Computed properties of RbPbI2Br (P4/mmm)

RbPbI2Br was built from CsPbI2Br (P4/mmm; itself made from CsPbI3 by substitution) by replacing Cs by Rb.

How was it computed?
We optimised the atoms and lattice with plane-wave PBE in our DFT code, keeping the symmetry. We then ran the hybrid HSE06@PBE (GPAW) on the result. For comparison we relaxed it with the machine-learned potential PET-OMat-S.

Computing times, on virtual CPUs of a shared Intel Xeon (Granite Rapids) server
Method | k-points | One run
PBE (our DFT code) | 4×4×5 | 32 s on 1 CPU
LAK (VASP) | 4×4×5 | not given
HSE06@PBE (GPAW) | 2×2×3 | not given
PET-OMat-S | n/a | under 1 s on 1 CPU
One run is the wall time to compute the 5-atom cell from scratch, at fixed geometry with those k-points, plus any analysis of its bands, orbitals and charges, which differs between methods.

A machine-learned potential finds that this structure, once disturbed, distorts and gains at least 43 meV per atom. The HSE06@PBE k-mesh misses a band edge, which was reached by a step of 0.43 eV along the PBE bands. Spin-orbit coupling is left out of the properties listed below, though the crystal holds I and Pb. The formation energy's elemental references include the Br2 molecule and the I2 molecule.

Where are the atoms?
The crystal is tetragonal (P4/mmm). Its primitive cell in POSCAR format:
RbPbI2Br
1.0
6.4133 0 0
0 6.4133 0
0 0 5.9379
Br I Rb Pb
1 2 1 1
Direct
0 0 0.5
0 0.5 0
0.5 0 0
0.5 0.5 0.5
0 0 0

What is known of its stability?
At 0 K, PBE finds it unstable, with imaginary vibration at the zone centre (down to 30i cm⁻¹).

What does the calculation predict?
Property | Method and value
Band gap (eV) | PBE gives 1.48, HSE06@PBE gives 1.98
Formation energy (eV/atom) | PBE gives −1.157, PET-OMat-S gives −1.172
Volume per atom (Å³) | PBE gives 48.85, PET-OMat-S gives 48.73
Bulk modulus (GPa) | PBE gives 16, PET-OMat-S gives 16

In PBE the gap is direct; the valence edge is mainly I p, Pb s and Br p; the conduction edge is mainly Pb p.